Crystal record: Sc2HfCu (P4/mmm)

The starting structure is a calculated one from the Alexandria database (agm001130052).

Method
The geometry is from r2SCAN (our DFT code, 500 eV cutoff) under symmetry constraints. Single-point runs followed with the hybrid HSE06 (our DFT code) and the hybrid HSEsol+SOC (our DFT code). Values from PBEsol (our DFT code) follow a separate relaxation.

Computing times, on virtual CPUs of a shared AMD EPYC server
Method | k-points | One run
r2SCAN (our DFT code) | 13×13×5 | 33 s on 1 CPU
r2SCAN (VASP) | 13×13×5 | not given
PBEsol (our DFT code) | 13×13×5 | 25 s on 1 CPU
r2SCAN+SOC (our DFT code) | 13×13×5 | 61 s on 1 CPU
TASK (VASP) | 13×13×5 | not given
HSE06 (our DFT code) | 12×12×5 | 1.9 min on 6 CPUs
HSEsol+SOC (our DFT code) | 12×12×5 | 3.1 min on 16 CPUs
One run is the wall time to compute the 4-atom cell from scratch, at fixed geometry with those k-points, plus any analysis of its bands, orbitals and charges, which differs between methods.

HSE06 tends to make a metal's bands too wide and its moments too large, so a GGA is often nearer to measurement. HSEsol+SOC tends to make a metal's bands too wide and its moments too large, so a GGA is often nearer to measurement. HSEsol is HSE06's screened hybrid on PBEsol in place of PBE. The density of states is a broadened average over interpolated bands, and can be 20% or more from the value at the Fermi level itself.

Structure
data_Sc2HfCu
_symmetry_space_group_name_H-M 'P4/mmm'
_symmetry_Int_Tables_number 123
_cell_length_a 3.17
_cell_length_b 3.17
_cell_length_c 7.992
_cell_angle_alpha 90
_cell_angle_beta 90
_cell_angle_gamma 90
loop_
_atom_site_label
_atom_site_fract_x
_atom_site_fract_y
_atom_site_fract_z
Sc1 0 0 0.288
Cu1 0.5 0.5 0.5
Hf1 0.5 0.5 0

Properties
Property | Method and value
Formation energy (eV/atom) | r2SCAN gives −0.098, PBEsol gives −0.105
Volume per atom (Å³) | r2SCAN gives 20.08, PBEsol gives 19.33
Bulk modulus (GPa) | PBEsol gives 87
Density of states at E_F (states/eV per atom) | r2SCAN gives 1.05, HSE06 gives 0.81, PBEsol gives 1.06, HSEsol+SOC gives 0.76
Shear modulus (GPa) | PBEsol gives 44
Debye temperature from elasticity (K) | PBEsol gives 307
Highest phonon at Γ (cm⁻¹) | PBEsol gives 200

It has no band gap in r2SCAN, and the states at the Fermi level are mainly Sc d and Hf d. It has none in HSE06 or HSEsol+SOC either.

Stability
At 0 K, PBEsol finds no imaginary vibration at the zone centre.